Relaxed structures: PbTe

In PbTe, one Pb atom in 16 was replaced by Mg, Ni or W. All runs used one cell of 32 atoms, in which the atoms and the lattice relaxed.

PbTe (Fm-3m), relaxed in r2SCAN+rVV10:
{"group": "Fm-3m", "cell": {"a": 6.493}, "sites": [["Pb", "4a", 0, 0, 0], ["Te", "4b", 0, 0, 0.5]]}

PbTe (Fm-3m), relaxed in r2SCANh:
{"group": "Fm-3m", "cell": {"a": 6.524}, "sites": [["Pb", "4a", 0, 0, 0], ["Te", "4b", 0, 0, 0.5]]}

Mg substituting for Pb in PbTe (Fm-3m), 1 in 16, relaxed in r2SCAN:
{"group": "Im-3m", "cell": {"a": 13.013}, "sites": [["Mg", "2a", 0, 0, 0], ["Pb", "6b", 0, 0, 0.5], ["Pb", "24h", 0, 0.2491, 0.2491], ["Te", "8c", 0.25, 0.25, 0.25], ["Te", "12d", 0, 0.25, 0.5], ["Te", "12e", 0, 0, 0.2386]]}

Mg substituting for Pb in PbTe (Fm-3m), 1 in 16, relaxed in PBEsol:
{"group": "Im-3m", "cell": {"a": 12.836}, "sites": [["Mg", "2a", 0, 0, 0], ["Pb", "6b", 0, 0, 0.5], ["Pb", "24h", 0, 0.2493, 0.2493], ["Te", "8c", 0.25, 0.25, 0.25], ["Te", "12d", 0, 0.25, 0.5], ["Te", "12e", 0, 0, 0.2393]]}

Mg substituting for Pb in PbTe (Fm-3m), 1 in 16, relaxed in r2SCAN+rVV10:
{"group": "Im-3m", "cell": {"a": 12.928}, "sites": [["Mg", "2a", 0, 0, 0], ["Pb", "6b", 0, 0, 0.5], ["Pb", "24h", 0, 0.2492, 0.2492], ["Te", "8c", 0.25, 0.25, 0.25], ["Te", "12d", 0, 0.25, 0.5], ["Te", "12e", 0, 0, 0.2389]]}

Mg substituting for Pb in PbTe (Fm-3m), 1 in 16, relaxed in HSE06:
{"group": "Im-3m", "cell": {"a": 12.962}, "sites": [["Mg", "2a", 0, 0, 0], ["Pb", "6b", 0, 0, 0.5], ["Pb", "24h", 0, 0.2492, 0.2492], ["Te", "8c", 0.25, 0.25, 0.25], ["Te", "12d", 0, 0.25, 0.5], ["Te", "12e", 0, 0, 0.2387]]}

Mg substituting for Pb in PbTe (Fm-3m), 1 in 16, relaxed in r2SCANh:
{"group": "Im-3m", "cell": {"a": 12.987}, "sites": [["Mg", "2a", 0, 0, 0], ["Pb", "6b", 0, 0, 0.5], ["Pb", "24h", 0, 0.2491, 0.2491], ["Te", "8c", 0.25, 0.25, 0.25], ["Te", "12d", 0, 0.25, 0.5], ["Te", "12e", 0, 0, 0.2388]]}

Ni substituting for Pb in PbTe (Fm-3m), 1 in 16, spin-polarized, relaxed in r2SCAN:
{"group": "R3m", "cell": {"a": 18.36, "c": 11.416}, "sites": [["Ni", "3a", 0, 0, 0.937], ["Pb", "9b", 0.006, 0.503, 0.9875], ["Pb", "9b", 0.0838, 0.1676, 0.6601], ["Pb", "9b", 0.167, 0.0835, 0.3293], ["Pb", "18c", 0.0006, 0.2481, 0.9954], ["Te", "3a", 0, 0, 0.5041], ["Te", "9b", 0.0829, 0.1659, 0.1721], ["Te", "9b", 0.1497, 0.0749, 0.8514], ["Te", "9b", 0.1667, 0.3334, 0.8378], ["Te", "18c", 0.0004, 0.2516, 0.5044]]}

Ni substituting for Pb in PbTe (Fm-3m), 1 in 16, spin-polarized, relaxed in PBEsol:
{"group": "R3m", "cell": {"a": 18.091, "c": 11.106}, "sites": [["Ni", "3a", 0, 0, 0.9939], ["Pb", "9b", 0.0165, 0.5082, 0.9782], ["Pb", "9b", 0.0823, 0.1645, 0.6698], ["Pb", "9b", 0.1667, 0.0834, 0.3323], ["Pb", "18c", 0.0859, 0.4176, 0.6621], ["Te", "3a", 0, 0, 0.5007], ["Te", "9b", 0.0752, 0.1503, 0.1521], ["Te", "9b", 0.1396, 0.0698, 0.8621], ["Te", "9b", 0.1667, 0.3334, 0.8343], ["Te", "18c", 0.0833, 0.4163, 0.1668]]}

Ni substituting for Pb in PbTe (Fm-3m), 1 in 16, spin-polarized, relaxed in r2SCAN+rVV10:
{"group": "R3m", "cell": {"a": 18.239, "c": 11.245}, "sites": [["Ni", "3a", 0, 0, 0.9617], ["Pb", "9b", 0.0091, 0.5046, 0.9846], ["Pb", "9b", 0.0833, 0.1666, 0.665], ["Pb", "9b", 0.1665, 0.0832, 0.3312], ["Pb", "18c", 0.0855, 0.418, 0.6629], ["Te", "3a", 0, 0, 0.5015], ["Te", "9b", 0.0803, 0.1606, 0.163], ["Te", "9b", 0.1473, 0.0737, 0.8527], ["Te", "9b", 0.1667, 0.3334, 0.8348], ["Te", "18c", 0.0001, 0.2507, 0.5009]]}

Ni substituting for Pb in PbTe (Fm-3m), 1 in 16, spin-polarized, relaxed in HSE06:
{"group": "R3m", "cell": {"a": 18.31, "c": 11.288}, "sites": [["Ni", "3a", 0, 0, 0.9596], ["Pb", "9b", 0.0094, 0.5047, 0.9847], ["Pb", "9b", 0.0833, 0.1665, 0.6654], ["Pb", "9b", 0.1667, 0.0834, 0.3317], ["Pb", "18c", 0.0852, 0.4182, 0.6637], ["Te", "3a", 0, 0, 0.5015], ["Te", "9b", 0.0809, 0.1617, 0.1647], ["Te", "9b", 0.1484, 0.0742, 0.8523], ["Te", "9b", 0.1667, 0.3335, 0.8349], ["Te", "18c", 0.0001, 0.2507, 0.5016]]}

Ni substituting for Pb in PbTe (Fm-3m), 1 in 16, spin-polarized, relaxed in r2SCANh:
{"group": "R3m", "cell": {"a": 18.322, "c": 11.405}, "sites": [["Ni", "3a", 0, 0, 0.9449], ["Pb", "9b", 0.0067, 0.5033, 0.9862], ["Pb", "9b", 0.0836, 0.1672, 0.6599], ["Pb", "9b", 0.167, 0.0835, 0.3281], ["Pb", "18c", 0.0006, 0.2483, 0.9942], ["Te", "3a", 0, 0, 0.5047], ["Te", "9b", 0.0823, 0.1645, 0.1713], ["Te", "9b", 0.15, 0.075, 0.8524], ["Te", "9b", 0.1667, 0.3335, 0.8383], ["Te", "18c", 0.0004, 0.2514, 0.5052]]}

W substituting for Pb in PbTe (Fm-3m), 1 in 16, spin-polarized, relaxed in r2SCAN:
{"group": "Im-3m", "cell": {"a": 12.99}, "sites": [["Pb", "6b", 0, 0, 0.5], ["Pb", "24h", 0, 0.2491, 0.2491], ["Te", "8c", 0.25, 0.25, 0.25], ["Te", "12d", 0, 0.25, 0.5], ["Te", "12e", 0, 0, 0.2242], ["W", "2a", 0, 0, 0]]}

W substituting for Pb in PbTe (Fm-3m), 1 in 16, spin-polarized, relaxed in PBEsol:
{"group": "Im-3m", "cell": {"a": 12.804}, "sites": [["Pb", "6b", 0, 0, 0.5], ["Pb", "24h", 0, 0.2492, 0.2492], ["Te", "8c", 0.25, 0.25, 0.25], ["Te", "12d", 0, 0.25, 0.5], ["Te", "12e", 0, 0, 0.2212], ["W", "2a", 0, 0, 0]]}

W substituting for Pb in PbTe (Fm-3m), 1 in 16, spin-polarized, relaxed in r2SCAN+rVV10:
{"group": "Im-3m", "cell": {"a": 12.901}, "sites": [["Pb", "6b", 0, 0, 0.5], ["Pb", "24h", 0, 0.2492, 0.2492], ["Te", "8c", 0.25, 0.25, 0.25], ["Te", "12d", 0, 0.25, 0.5], ["Te", "12e", 0, 0, 0.2251], ["W", "2a", 0, 0, 0]]}
